Relaxed structures from a DFT study of Na on In's site in InP (F-43m)

They can include metastable forms and reference structures, such as a clean host or a free molecule. Learned potentials proposed many of the starting structures, and made any amorphous part.

A periodic cell (In26NaP27, net moment 2 μB), relaxed in DD-RSH-CAM:
54
Lattice="-8.8286 0 8.8286 0 8.8286 8.8286 -8.8286 8.8286 0" pbc="T T T"
In -5.885 2.976 2.944
In -2.983 0.067 2.974
In -8.803 5.86 3.019
P -4.417 4.449 4.412
P -7.347 7.398 4.412
P -10.298 10.334 4.414
In -5.855 0.069 5.846
In -2.95 2.979 5.877
In -11.761 5.891 5.896
In -5.891 5.923 5.883
In -8.836 8.853 5.882
In -8.861 2.907 5.954
P -7.36 4.435 7.343
P -4.418 7.401 7.337
P -10.299 7.375 7.358
P -13.241 10.335 7.359
P -7.36 10.32 7.356
P -10.302 13.266 7.355
In -11.704 2.908 8.8
In -5.94 2.937 8.829
In -8.831 5.895 8.825
In -3.014 5.875 8.787
In -11.774 8.854 8.821
In -5.887 8.852 8.831
In -8.83 11.796 8.827
In -14.64 5.861 8.858
Na -8.789 17.283 8.868
P -10.312 4.435 10.298
P -13.244 7.398 10.312
P -7.363 7.375 10.295
P -16.218 10.292 10.266
P -10.3 10.321 10.297
P -4.419 10.335 10.291
P -13.269 13.223 10.301
P -7.358 13.268 10.3
P -10.499 15.998 10.5
In -8.825 2.936 11.716
In -11.772 5.922 11.767
In -5.901 5.896 11.755
In -14.735 8.914 11.75
In -8.826 8.852 11.771
In -11.776 11.785 11.78
P -10.318 7.4 13.241
P -7.366 10.336 13.239
P -16.184 13.223 13.215
P -13.245 16.173 13.242
P -13.234 10.308 13.253
P -10.299 13.213 13.281
In -8.866 5.873 14.642
In -14.707 11.785 14.709
In -11.724 8.925 14.761
P -15.985 15.998 15.987
P -13.206 13.213 16.187
P -10.212 10.236 16.275
